Relaxed structures: Sb2Te3

In Sb2Te3 at 4.5 GPa, every Sb atom was replaced by In or Bi. Each began in the structure of Sb2Te3, and the atoms and the lattice relaxed at 4.5 GPa within its symmetry.

In2Te3 (R-3m), at 4.5 GPa, relaxed in PBE+D3(BJ):
{"group": "R-3m", "cell": {"a": 4.183, "c": 27.333}, "sites": [["In", "6c", 0, 0, 0.4011], ["Te", "3a", 0, 0, 0], ["Te", "6c", 0, 0, 0.2094]]}

Bi2Te3 (R-3m), at 4.5 GPa, relaxed in PBE+D3(BJ):
{"group": "R-3m", "cell": {"a": 4.262, "c": 29.374}, "sites": [["Bi", "6c", 0, 0, 0.4011], ["Te", "3a", 0, 0, 0], ["Te", "6c", 0, 0, 0.206]]}
